Computed properties of In4Te (P-421c)

In4Te was built from In4S (P-421c; itself made from Pd4Se by substitution) by replacing S by Te.

PBEsol: plane-wave DFT (GPAW), gave the structure

Computing times, on virtual CPUs of a shared server
Method | k-points | One run
PBEsol (GPAW) | 5×5×5 | 2.4 min on 2 CPUs
r2SCAN (VASP) | 5×5×5 | not given
One run is the wall time to compute the 10-atom cell from scratch, at fixed geometry with those k-points, plus any analysis of its bands, orbitals and charges, which differs between methods.

A machine-learned potential finds that this structure, once disturbed, distorts and gains at least 46 meV per atom. The density of states is a broadened average over interpolated bands, and can be 20% or more from the value at the Fermi level itself.

The crystal is tetragonal, P-421c (No. 114), with a = 6.664 Å, c = 6.149 Å. Its sites are Te 2a (0, 0, 0); In 8e (0.425, 0.210, 0.102).

Property | PBEsol
Formation energy (eV/atom) | 0.003
Volume per atom (Å³) | 27.30
Density of states at E_F (states/eV per atom) | 0.52

It has no band gap in PBEsol. The machine-learned potential PET-MAD-S 1.6 has no result, as it relaxes the parent to another structure.